Relaxed structures: Y3Co7Si2

In Y3Co7Si2, one Si atom in 6 was replaced by Al or Ga. All runs used one cell of 36 atoms, in which the atoms and the lattice relaxed.

Y3Co7Si2 (C2/m), spin-polarized, relaxed in r2SCAN:
{"group": "C2/m", "cell": {"a": 8.864, "b": 5.118, "c": 8.235, "beta": 111.03}, "sites": [["Co", "2d", 0, 0.5, 0.5], ["Co", "4i", 0.0761, 0.5, 0.238], ["Co", "8j", 0.169, 0.2549, 0.762], ["Si", "4i", 0.1693, 0.5, 0.008], ["Y", "2a", 0, 0, 0], ["Y", "4i", 0.1416, 0, 0.4249]]}

Y3Co7Si2 (started in C2/m), spin-polarized, relaxed in PBEsol (doubtful: it relaxed to a cell whose proportions differ from the given one's by over 8%):
{"group": "R-3m", "cell": {"a": 5.08, "c": 22.269}, "sites": [["Co", "3b", 0, 0, 0.5], ["Co", "18h", 0.0037, 0.5018, 0.079], ["Si", "6c", 0, 0, 0.3329], ["Y", "3a", 0, 0, 0], ["Y", "6c", 0, 0, 0.1416]]}

Al substituting for Si in Y3Co7Si2 (C2/m), 1 in 6, spin-polarized, relaxed in r2SCAN:
36
Lattice="-2.5631 -1.4798 -7.7097 -7.6912 4.4424 0.0001 7.6895 4.4396 -0.0002" pbc="T T T"
Si 0.07 0.04 -7.654
Y -5.129 2.906 -7.7
Y -0.05 2.987 -7.7
Si 2.564 4.361 -7.648
Si -2.632 4.482 -7.647
Co -3.824 0.755 -5.885
Co -1.3 0.76 -5.889
Co -7.683 2.937 -5.889
Co -2.566 2.939 -5.883
Co -1.259 5.193 -5.886
Co 1.26 5.19 -5.884
Co 1.288 0.744 -5.795
Co 2.557 2.948 -5.794
Co -3.859 5.183 -5.794
Y 5.136 2.965 -4.462
Y -5.126 2.948 -4.423
Y -0.012 2.969 -4.423
Co -2.563 1.483 -3.878
Co 0.002 5.92 -3.878
Co 2.56 1.478 -3.846
Y -0.002 -0.001 -3.271
Y -2.562 4.439 -3.262
Y 2.562 4.444 -3.262
Co 3.81 2.2 -1.902
Co 5.127 4.488 -1.905
Co -1.241 6.638 -1.905
Co -3.818 2.204 -1.831
Co -1.309 2.204 -1.833
Co 1.303 2.209 -1.828
Co -5.127 4.466 -1.828
Co -0.002 4.473 -1.831
Co 1.252 6.647 -1.833
Si -5.127 2.956 -0.067
Si -0.006 2.964 -0.067
Y 0.052 0.03 -0.01
Al 5.129 2.961 -0.038

Al substituting for Si in Y3Co7Si2 (C2/m), 1 in 6, spin-polarized, relaxed in PBEsol (doubtful: it relaxed to a cell whose proportions differ from the given one's by over 8%):
36
Lattice="-2.5412 -1.4672 -7.4539 -7.6239 4.4016 0.0001 7.6239 4.4017 -0.0001" pbc="T T T"
Al 2.547 1.471 -7.453
Si 0.07 0.04 -7.444
Y -5.085 2.88 -7.445
Y -0.049 2.96 -7.445
Si 2.543 4.321 -7.446
Si -2.61 4.443 -7.446
Co -3.801 0.74 -5.703
Co -1.278 0.751 -5.706
Co -7.612 2.919 -5.706
Co -2.548 2.924 -5.702
Co -1.26 5.142 -5.703
Co 1.259 5.134 -5.702
Co 1.27 0.733 -5.606
Co 2.534 2.936 -5.603
Co -3.815 5.129 -5.603
Y -5.082 2.923 -4.274
Y -0.01 2.941 -4.274
Y 5.09 2.939 -4.321
Co -2.542 1.47 -3.746
Co 2.538 1.465 -3.713
Co 0.003 5.867 -3.746
Y 0.001 0.001 -3.166
Y -2.54 4.397 -3.154
Y 2.538 4.405 -3.154
Co -3.793 2.186 -1.755
Co -1.288 2.186 -1.757
Co 3.795 2.191 -1.835
Co -0.003 4.426 -1.755
Co 5.083 4.427 -1.846
Co -1.248 6.591 -1.846
Co 1.249 6.595 -1.757
Co 1.289 2.194 -1.748
Co -5.08 4.421 -1.747
Y 0.053 0.031 -0.014
Si -5.082 2.929 -0.015
Si -0.005 2.938 -0.015

Ga substituting for Si in Y3Co7Si2 (C2/m), 1 in 6, spin-polarized, relaxed in r2SCAN:
36
Lattice="-2.5621 -1.4792 -7.7151 -7.6896 4.4399 0.0007 7.6894 4.4395 -0.0014" pbc="T T T"
Si 0.02 0.011 -7.657
Y -5.127 2.946 -7.705
Y -0.013 2.966 -7.706
Si 2.565 4.419 -7.654
Si -2.581 4.452 -7.653
Co -3.82 0.76 -5.883
Co -1.305 0.758 -5.886
Co -7.686 2.931 -5.886
Co -2.56 2.934 -5.881
Co -1.252 5.191 -5.884
Co 1.26 5.195 -5.882
Co 1.284 0.741 -5.818
Co 2.56 2.957 -5.819
Co -3.849 5.178 -5.818
Y 5.135 2.965 -4.463
Y -5.125 2.951 -4.427
Y -0.007 2.965 -4.427
Co -2.562 1.484 -3.872
Co 2.56 1.478 -3.858
Co 0.003 5.918 -3.873
Y -0.003 -0.002 -3.272
Y -2.559 4.438 -3.265
Y 2.563 4.444 -3.265
Co 3.802 2.195 -1.904
Co 5.125 4.494 -1.903
Co -1.235 6.632 -1.902
Co -3.817 2.209 -1.832
Co -1.308 2.208 -1.833
Co 1.299 2.205 -1.833
Co -5.13 4.463 -1.832
Co 0.004 4.469 -1.833
Co 1.257 6.642 -1.834
Si -5.126 2.956 -0.064
Si -0.003 2.962 -0.065
Ga 5.127 2.96 -0.05
Y 0.015 0.009 -0.006

Ga substituting for Si in Y3Co7Si2 (C2/m), 1 in 6, spin-polarized, relaxed in PBEsol (doubtful: it relaxed to a cell whose proportions differ from the given one's by over 8%):
36
Lattice="-2.5413 -1.4672 -7.4577 -7.6231 4.4012 -0.0002 7.6231 4.4012 0.0004" pbc="T T T"
Y -5.084 2.911 -7.451
Y -0.021 2.944 -7.451
Si 0.03 0.017 -7.448
Si -2.571 4.42 -7.449
Si 2.542 4.366 -7.449
Co -3.8 0.743 -5.7
Co -1.282 0.748 -5.702
Co -7.616 2.917 -5.702
Co -2.544 2.922 -5.7
Co -1.257 5.14 -5.7
Co 1.258 5.138 -5.7
Co 1.263 0.729 -5.622
Co 2.536 2.94 -5.619
Co -3.809 5.127 -5.619
Y -5.082 2.926 -4.281
Y -0.007 2.939 -4.281
Y 5.087 2.937 -4.313
Co -2.541 1.468 -3.743
Co 2.539 1.466 -3.718
Co 0.001 5.867 -3.743
Y 0.002 0.001 -3.166
Y -2.539 4.395 -3.158
Y 2.537 4.406 -3.158
Co -3.794 2.192 -1.759
Co -1.286 2.191 -1.76
Co 1.283 2.192 -1.754
Co 3.784 2.185 -1.83
Co -5.084 4.416 -1.754
Co 0.001 4.42 -1.759
Co 5.082 4.437 -1.837
Co -1.24 6.584 -1.837
Co 1.255 6.593 -1.76
Y 0.023 0.013 -0.008
Si -5.082 2.93 -0.012
Si -0.003 2.936 -0.012
Ga 5.086 2.936 -0.008
